Relaxed structures: Cd5SeTe4

One point defect at a time was put into Cd5SeTe4: Se-on-Te antisite (site 2 of 2); Cd interstitial. The perfect cell has 30 atoms. Its lattice was held, and the atoms relaxed.

Cd5SeTe4 (I-4m2), relaxed in LDA (CP2K):
{"group": "I-4m2", "cell": {"a": 4.513, "c": 31.703}, "sites": [["Cd", "2a", 0, 0, 0], ["Cd", "4e", 0, 0, 0.2059], ["Cd", "4e", 0, 0, 0.3969], ["Se", "2d", 0, 0.5, 0.75], ["Te", "4f", 0, 0.5, 0.1546], ["Te", "4f", 0, 0.5, 0.5516]]}

A neutral Se-on-Te antisite (site 2 of 2) in Cd5SeTe4 (I-4m2), 30-atom cell, relaxed in r2SCAN (our DFT code):
30
Lattice="4.586 4.586 0 9.1719 -4.586 0 -2.293 -2.293 -16.1134" pbc="T T T"
Te 6.879 -4.586 -14.469
Te 2.295 -0.009 -14.467
Te 6.877 0.009 -14.467
Cd 4.585 -4.584 -12.788
Cd 0.001 -0.002 -12.788
Cd 4.586 0 -12.787
Te 0.009 -2.294 -11.112
Te 4.577 -2.292 -11.112
Te 9.172 -2.293 -11.114
Cd 6.869 -2.31 -9.451
Cd 11.475 -2.276 -9.451
Cd 2.293 -2.293 -9.427
Se 6.879 -4.586 -7.988
Se 2.274 0.02 -8.015
Se 6.898 -0.02 -8.015
Cd 4.586 0 -6.624
Cd 9.172 -4.494 -6.547
Cd 9.172 -0.092 -6.547
Te 4.611 -2.316 -4.979
Se 9.172 -2.293 -4.996
Te 4.561 2.316 -4.979
Cd 6.991 -2.297 -3.421
Cd 11.353 -2.289 -3.421
Cd 6.879 2.293 -3.327
Te 2.273 0.027 -1.703
Te 6.899 -0.027 -1.703
Te 11.465 0 -1.73
Cd 4.586 0 -0.049
Cd 9.189 0.012 -0.026
Cd 13.741 -0.012 -0.026

A neutral Se-on-Te antisite (site 2 of 2) in Cd5SeTe4 (I-4m2), 30-atom cell, relaxed in PBEsol (our DFT code) (doubtful: it relaxed to a cell whose proportions differ from the given one's by over 8%):
30
Lattice="4.5431 4.5431 0 9.0872 -4.5441 0 -2.2716 -2.2716 -15.9337" pbc="T T T"
Te 6.815 -4.544 -14.309
Te 2.274 -0.01 -14.307
Te 6.813 0.009 -14.307
Cd 4.543 -4.542 -12.649
Cd 0.001 -0.002 -12.649
Cd 4.543 0 -12.647
Te 0.009 -2.273 -10.994
Te 4.535 -2.271 -10.994
Te 9.087 -2.272 -10.995
Cd 6.806 -2.289 -9.35
Cd 11.368 -2.255 -9.35
Cd 2.272 -2.272 -9.328
Se 6.815 -4.544 -7.9
Se 2.253 0.019 -7.927
Se 6.834 -0.02 -7.927
Cd 9.088 -4.455 -6.471
Cd 9.086 -0.09 -6.471
Cd 4.543 0 -6.546
Te 4.567 -2.293 -4.918
Se 9.087 -2.272 -4.936
Te 4.52 2.293 -4.918
Cd 6.924 -2.276 -3.378
Cd 11.25 -2.269 -3.378
Cd 6.815 2.271 -3.286
Te 2.252 0.027 -1.681
Te 6.835 -0.027 -1.681
Te 11.359 -0.001 -1.708
Cd 4.543 0 -0.048
Cd 9.104 0.011 -0.025
Cd 13.613 -0.013 -0.025

A neutral Se-on-Te antisite (site 2 of 2) in Cd5SeTe4 (I-4m2), 30-atom cell, relaxed in LDA (CP2K):
30
Lattice="4.5129 4.5129 0 9.0258 -4.5129 0 -2.2564 -2.2564 -15.8517" pbc="T T T"
Te 6.769 -4.513 -14.235
Te 2.258 -0.01 -14.233
Te 6.767 0.01 -14.233
Cd 4.512 -4.511 -12.583
Cd 0.001 -0.002 -12.583
Cd 4.513 0 -12.581
Te 0.009 -2.258 -10.936
Te 4.504 -2.255 -10.936
Te 9.026 -2.256 -10.937
Cd 2.256 -2.256 -9.277
Cd 6.76 -2.274 -9.3
Cd 11.292 -2.238 -9.3
Se 6.769 -4.513 -7.858
Se 2.237 0.02 -7.886
Se 6.788 -0.02 -7.886
Cd 4.513 0 -6.515
Cd 9.027 -4.423 -6.438
Cd 9.025 -0.09 -6.438
Te 4.536 -2.277 -4.894
Se 9.026 -2.256 -4.912
Te 4.49 2.277 -4.894
Cd 6.88 -2.26 -3.364
Cd 11.172 -2.253 -3.364
Cd 6.769 2.256 -3.269
Te 2.236 0.028 -1.673
Te 6.79 -0.028 -1.673
Te 11.282 0 -1.702
Cd 4.513 0 -0.048
Cd 9.043 0.013 -0.025
Cd 13.521 -0.013 -0.025

A neutral Cd interstitial in Cd5SeTe4 (I-4m2), 30-atom cell, relaxed in r2SCAN (our DFT code):
31
Lattice="4.586 4.586 0 9.1719 -4.586 0 -2.293 -2.293 -16.1134" pbc="T T T"
Cd 9.172 -2.293 -14.456
Te 2.363 -0.069 -14.452
Te 6.809 0.069 -14.452
Te 6.879 -4.586 -14.445
Cd 4.531 -4.52 -12.693
Cd 0.055 -0.066 -12.693
Cd 4.586 0 -12.734
Te -0.014 -2.319 -11.067
Te 4.6 -2.267 -11.067
Te 9.172 -2.293 -11.032
Cd 2.293 -2.293 -9.434
Cd 6.883 -2.304 -9.389
Cd 11.461 -2.282 -9.389
Se 6.879 -4.586 -8.01
Se 2.299 -0.007 -8.043
Se 6.873 0.007 -8.043
Cd 0.014 -0.014 -6.645
Cd 4.586 0 -6.646
Cd 9.158 0.014 -6.645
Te 4.574 -2.286 -5.001
Te 9.172 -2.293 -5.032
Te 4.598 2.286 -5.001
Cd 6.887 -2.299 -3.41
Cd 11.457 -2.287 -3.41
Cd 6.879 2.293 -3.356
Te 11.465 0 -1.763
Te 2.317 0.017 -1.725
Te 6.855 -0.017 -1.725
Cd 0.067 -0.049 -0.088
Cd 4.586 0 -0.054
Cd 9.105 0.049 -0.088

A neutral Cd interstitial in Cd5SeTe4 (I-4m2), 30-atom cell, relaxed in PBEsol (our DFT code) (doubtful: it relaxed to a cell whose proportions differ from the given one's by over 8%):
31
Lattice="4.5431 4.5431 0 9.0872 -4.5441 0 -2.2716 -2.2716 -15.9337" pbc="T T T"
Te 6.815 -4.544 -14.289
Cd 9.087 -2.272 -14.292
Te 2.336 -0.065 -14.292
Te 6.751 0.064 -14.292
Cd 4.492 -4.477 -12.555
Cd 0.052 -0.066 -12.555
Cd 4.543 0 -12.599
Te -0.013 -2.3 -10.947
Te 9.087 -2.272 -10.916
Te 4.557 -2.243 -10.947
Cd 2.272 -2.272 -9.334
Cd 6.819 -2.283 -9.29
Cd 11.355 -2.262 -9.29
Se 2.278 -0.007 -7.953
Se 6.809 0.007 -7.953
Se 6.815 -4.544 -7.921
Cd 0.014 -0.013 -6.566
Cd 4.543 0 -6.567
Cd 9.073 0.012 -6.566
Te 9.087 -2.272 -4.97
Te 4.534 -2.266 -4.941
Te 4.553 2.266 -4.941
Cd 6.824 -2.278 -3.364
Cd 11.35 -2.267 -3.364
Cd 6.815 2.271 -3.318
Te 2.299 0.015 -1.706
Te 6.788 -0.015 -1.706
Te 11.359 -0.001 -1.735
Cd 0.068 -0.05 -0.087
Cd 4.543 0 -0.05
Cd 9.019 0.049 -0.087

A neutral Cd interstitial in Cd5SeTe4 (I-4m2), 30-atom cell, relaxed in LDA (CP2K):
31
Lattice="4.5129 4.5129 0 9.0258 -4.5129 0 -2.2564 -2.2564 -15.8517" pbc="T T T"
Te 6.769 -4.513 -14.212
Cd 9.026 -2.256 -14.217
Te 2.329 -0.072 -14.219
Te 6.697 0.072 -14.219
Cd 4.455 -4.453 -12.492
Cd 0.058 -0.06 -12.492
Cd 4.513 0 -12.523
Te -0.014 -2.281 -10.888
Te 4.527 -2.232 -10.888
Te 9.026 -2.256 -10.847
Cd 2.256 -2.256 -9.288
Cd 6.77 -2.27 -9.238
Cd 11.281 -2.243 -9.238
Se 6.769 -4.513 -7.875
Se 2.264 -0.008 -7.914
Se 6.762 0.008 -7.914
Cd 0.017 -0.014 -6.535
Cd 4.513 0 -6.536
Cd 9.009 0.014 -6.535
Te 9.026 -2.256 -4.95
Te 4.501 -2.25 -4.917
Te 4.525 2.25 -4.917
Cd 6.779 -2.26 -3.352
Cd 11.273 -2.252 -3.352
Cd 6.769 2.256 -3.298
Te 2.279 0.017 -1.699
Te 6.747 -0.017 -1.699
Te 11.282 0 -1.736
Cd 4.513 0 -0.06
Cd 8.964 0.051 -0.083
Cd 4.574 4.462 -0.083
